In2AsBr (P-6m2)

The starting structure is that of GaSe (P6_3/mmc), with Se replaced by equal parts of As and Br and Ga replaced by In in one ordered arrangement.

How was it computed?
rev-vdW-DF2: plane-wave DFT (VASP), gave the structure
HSE06@PBE: hybrid DFT (GPAW), at the rev-vdW-DF2 geometry
MS2: meta-GGA DFT (VASP), at the rev-vdW-DF2 geometry

Computing times, on virtual CPUs of a shared server
Method | k-points | One run
rev-vdW-DF2 (VASP) | 10×10×2 | not given
MS2 (VASP) | 10×10×2 | not given
HSE06@PBE (GPAW) | 5×5×1 | 56 s on 4 CPUs
One run is the wall time to compute the 8-atom cell from scratch, at fixed geometry with those k-points, plus any analysis of its bands, orbitals and charges, which differs between methods.

A machine-learned potential finds that this structure, once disturbed, distorts and gains at least 162 meV per atom. The HSE06@PBE k-mesh misses a band edge, which was reached by a step of 0.29 eV along the rev-vdW-DF2 bands. The formation energy's elemental references include the Br2 molecule.

Where are the atoms?
data_In2AsBr
_symmetry_space_group_name_H-M 'P-6m2'
_symmetry_Int_Tables_number 187
_cell_length_a 4.315
_cell_length_b 4.315
_cell_length_c 18.51
_cell_angle_alpha 90
_cell_angle_beta 90
_cell_angle_gamma 120
loop_
_atom_site_label
_atom_site_fract_x
_atom_site_fract_y
_atom_site_fract_z
As1 0.6667 0.3333 0.3633
Br1 0 0 0.1981
In1 0.6667 0.3333 0.1088
In2 0 0 0.4033

What does the calculation predict?
Band gap (eV): rev-vdW-DF2 gives 0.25, HSE06@PBE gives 0.63, MS2 gives 0.33
Formation energy (eV/atom): rev-vdW-DF2 gives −0.234
Volume per atom (Å³): rev-vdW-DF2 gives 37.30

The rev-vdW-DF2 gap is so narrow that the bands may be crossed or inverted.